Computed properties of AgPd2FeO4 (C2/m)

The starting structure is that of PtCoO2 (R-3m), with Pt replaced by Pd and Co replaced by equal parts of Ag and Fe in one ordered arrangement.

Method
The geometry is from PBEsol (VASP, 520 eV cutoff) under symmetry constraints. Values from the machine-learned potential CHGNet 0.3.0 follow a separate relaxation.

Computing times, on virtual CPUs of a shared server
Method | k-points | One run
PBEsol (VASP) | 14×7×14 | 3.5 min on 16 CPUs
CHGNet 0.3.0 | n/a | under 1 s on 1 CPU
One run is the wall time to compute the 8-atom cell from scratch, at fixed geometry with those k-points, plus any analysis of its bands, orbitals and charges, which differs between methods.

PBEsol often misses the gap of magnetic compounds like this one. The density of states is a broadened average over interpolated bands, and can be 20% or more from the value at the Fermi level itself. The spins were started parallel, and another order may lie lower.

Properties
Formation energy (eV/atom): PBEsol gives −0.586
Spin moment per atom (μB): PBEsol gives 0.23
Volume per atom (Å³): PBEsol gives 12.35, CHGNet 0.3.0 gives 13.96
Bulk modulus (GPa): CHGNet 0.3.0 gives 71
Density of states at E_F (states/eV per atom): PBEsol gives 0.65

It has no band gap in PBEsol, and the states at the Fermi level are mainly Fe d and Pd d. In GPAW, PBEsol gives a formation energy of −0.525 eV/atom.

Stability
At 0 K, CHGNet 0.3.0 finds no imaginary vibration in a supercell of 16 atoms.

Structure
Monoclinic, C2/m (No. 12), with a = 11.989 Å, b = 2.808 Å, c = 5.973 Å, β = 100.6°
O 4i (0.0898, 0, 0.150), 4i (0.4203, 0, 0.245)
Fe 2b (0, 1/2, 0)
Pd 4i (0.2549, 0, 0.193)
Ag 2c (0, 0, 1/2)